Relaxed structures: SiGe

Films of SiGe with (11-20) faces were cut to different thicknesses. Hydrogen caps every broken bond. Indices refer to the conventional cell of the ordered crystal (P3m1). On the cubic axes of the simpler crystal in which Si and Ge aren't told apart, (11-20) is of the type {110}. The in-plane lattice was held at the bulk's, and all atoms relaxed.

The (11-20) surface of SiGe (P3m1), 5.9 Å film, hydrogen-capped, relaxed in PBE (GPAW):
30
Lattice="9.7149 0 0 0 6.8753 0 0 0 19.5099" pbc="T T F"
H 7.52 0.423 6.524
H 1.285 1.922 6.481
H 1.206 4.949 6.483
H 4.327 2.791 6.616
H 7.715 4.136 6.573
H 4.639 6.37 6.616
Ge 0.796 1.142 7.75
Ge 8.048 1.161 7.802
Si 7.219 3.426 7.805
Ge 1.689 5.731 7.753
Si 4.863 3.459 7.857
Si 4.098 5.703 7.854
Si 4.865 0.015 9.755
Ge 1.661 2.281 9.755
Si 4.089 2.275 9.755
Ge 0.813 4.595 9.755
Ge 8.047 4.584 9.755
Si 7.236 6.87 9.755
Ge 8.048 1.161 11.708
Si 7.219 3.426 11.705
Si 4.863 3.459 11.653
Si 4.098 5.703 11.656
Ge 0.796 1.142 11.76
Ge 1.689 5.731 11.757
H 4.327 2.791 12.894
H 7.715 4.136 12.937
H 4.639 6.37 12.894
H 7.52 0.423 12.986
H 1.285 1.922 13.029
H 1.206 4.949 13.026

The (11-20) surface of SiGe (P3m1), 7.9 Å film, hydrogen-capped, relaxed in PBE (GPAW):
36
Lattice="9.7149 0 0 0 6.8753 0 0 0 21.4905" pbc="T T F"
H 7.512 0.42 6.522
H 1.271 1.925 6.456
H 1.23 4.948 6.459
H 4.309 2.788 6.641
H 7.708 4.137 6.572
H 4.663 6.372 6.638
Ge 0.795 1.141 7.729
Ge 1.695 5.735 7.733
Ge 8.044 1.159 7.799
Si 7.215 3.422 7.803
Si 4.861 3.46 7.873
Si 4.103 5.706 7.869
Ge 1.665 2.282 9.735
Ge 0.812 4.594 9.732
Si 4.862 0.01 9.781
Si 4.095 2.281 9.781
Ge 8.044 4.582 9.755
Si 7.234 6.872 9.759
Ge 8.044 1.144 11.735
Si 4.862 3.447 11.71
Si 7.234 3.435 11.732
Si 4.095 5.718 11.71
Ge 0.812 1.156 11.759
Ge 1.665 5.72 11.755
Si 4.861 0.022 13.617
Si 4.103 2.268 13.621
Ge 8.044 4.597 13.692
Si 7.215 6.86 13.687
Ge 1.695 2.298 13.758
Ge 0.795 4.578 13.762
H 4.309 6.226 14.849
H 7.708 0.7 14.918
H 4.663 2.934 14.852
H 1.23 1.511 15.032
H 7.512 3.858 14.968
H 1.271 5.363 15.034
